Relaxed structures: CsK2Br3

In CsK2Br3, every Br atom was replaced by F, Cl or I. Each began in the structure of CsK2Br3, and the atoms and the lattice relaxed within its symmetry.

CsK2Br3 (P-3m1), relaxed in HSE06 (VASP):
{"group": "P-3m1", "cell": {"a": 4.863, "c": 12.006}, "sites": [["Br", "1b", 0, 0, 0.5], ["Br", "2d", "1/3", "2/3", 0.8107], ["Cs", "1a", 0, 0, 0], ["K", "2d", "1/3", "2/3", 0.3445]]}

CsK2Br3 (P-3m1), relaxed in N12 (VASP):
{"group": "P-3m1", "cell": {"a": 4.837, "c": 11.94}, "sites": [["Br", "1b", 0, 0, 0.5], ["Br", "2d", "1/3", "2/3", 0.8106], ["Cs", "1a", 0, 0, 0], ["K", "2d", "1/3", "2/3", 0.3446]]}

CsK2Br3 (P-3m1), relaxed in WC (SIESTA):
{"group": "P-3m1", "cell": {"a": 4.791, "c": 11.736}, "sites": [["Br", "1b", 0, 0, 0.5], ["Br", "2d", "1/3", "2/3", 0.8113], ["Cs", "1a", 0, 0, 0], ["K", "2d", "1/3", "2/3", 0.344]]}

CsK2F3 (P-3m1), relaxed in N12 (VASP):
{"group": "P-3m1", "cell": {"a": 3.916, "c": 9.661}, "sites": [["Cs", "1a", 0, 0, 0], ["F", "1b", 0, 0, 0.5], ["F", "2d", "1/3", "2/3", 0.8069], ["K", "2d", "1/3", "2/3", 0.3467]]}

CsK2F3 (P-3m1), relaxed in WC (SIESTA):
{"group": "P-3m1", "cell": {"a": 3.9, "c": 9.615}, "sites": [["Cs", "1a", 0, 0, 0], ["F", "1b", 0, 0, 0.5], ["F", "2d", "1/3", "2/3", 0.8089], ["K", "2d", "1/3", "2/3", 0.3455]]}

CsK2Cl3 (P-3m1), relaxed in N12 (VASP):
{"group": "P-3m1", "cell": {"a": 4.603, "c": 11.373}, "sites": [["Cl", "1b", 0, 0, 0.5], ["Cl", "2d", "1/3", "2/3", 0.8093], ["Cs", "1a", 0, 0, 0], ["K", "2d", "1/3", "2/3", 0.3453]]}

CsK2Cl3 (P-3m1), relaxed in WC (SIESTA):
{"group": "P-3m1", "cell": {"a": 4.575, "c": 11.246}, "sites": [["Cl", "1b", 0, 0, 0.5], ["Cl", "2d", "1/3", "2/3", 0.8109], ["Cs", "1a", 0, 0, 0], ["K", "2d", "1/3", "2/3", 0.3443]]}

CsK2I3 (P-3m1), relaxed in N12 (VASP):
{"group": "P-3m1", "cell": {"a": 5.178, "c": 12.77}, "sites": [["Cs", "1a", 0, 0, 0], ["I", "1b", 0, 0, 0.5], ["I", "2d", "1/3", "2/3", 0.8115], ["K", "2d", "1/3", "2/3", 0.344]]}

CsK2I3 (P-3m1), relaxed in WC (SIESTA):
{"group": "P-3m1", "cell": {"a": 5.101, "c": 12.486}, "sites": [["Cs", "1a", 0, 0, 0], ["I", "1b", 0, 0, 0.5], ["I", "2d", "1/3", "2/3", 0.8114], ["K", "2d", "1/3", "2/3", 0.344]]}

CsK2Cl3 (P-3m1), held on the lattice of CsK2Br3, relaxed in HSE06 (VASP):
{"group": "P-3m1", "cell": {"a": 4.863, "c": 12.006}, "sites": [["Cl", "1b", 0, 0, 0.5], ["Cl", "2d", "1/3", "2/3", 0.8133], ["Cs", "1a", 0, 0, 0], ["K", "2d", "1/3", "2/3", 0.3433]]}

CsK2Cl3 (P-3m1), held on the lattice of CsK2Br3, relaxed in PBEsol (GPAW):
{"group": "P-3m1", "cell": {"a": 4.768, "c": 11.785}, "sites": [["Cl", "1b", 0, 0, 0.5], ["Cl", "2d", "1/3", "2/3", 0.8133], ["Cs", "1a", 0, 0, 0], ["K", "2d", "1/3", "2/3", 0.3433]]}

CsK2Cl3 (P-3m1), held on the lattice of CsK2Br3, relaxed in r2SCAN (VASP):
{"group": "P-3m1", "cell": {"a": 4.813, "c": 11.964}, "sites": [["Cl", "1b", 0, 0, 0.5], ["Cl", "2d", "1/3", "2/3", 0.8109], ["Cs", "1a", 0, 0, 0], ["K", "2d", "1/3", "2/3", 0.3445]]}

CsK2Cl3 (P-3m1), held on the lattice of CsK2Br3, relaxed in N12 (VASP):
{"group": "P-3m1", "cell": {"a": 4.837, "c": 11.94}, "sites": [["Cl", "1b", 0, 0, 0.5], ["Cl", "2d", "1/3", "2/3", 0.8137], ["Cs", "1a", 0, 0, 0], ["K", "2d", "1/3", "2/3", 0.3432]]}

CsK2Cl3 (P-3m1), held on the lattice of CsK2Br3, relaxed in WC (SIESTA):
{"group": "P-3m1", "cell": {"a": 4.79, "c": 11.736}, "sites": [["Cl", "1b", 0, 0, 0.5], ["Cl", "2d", "1/3", "2/3", 0.8156], ["Cs", "1a", 0, 0, 0], ["K", "2d", "1/3", "2/3", 0.3418]]}
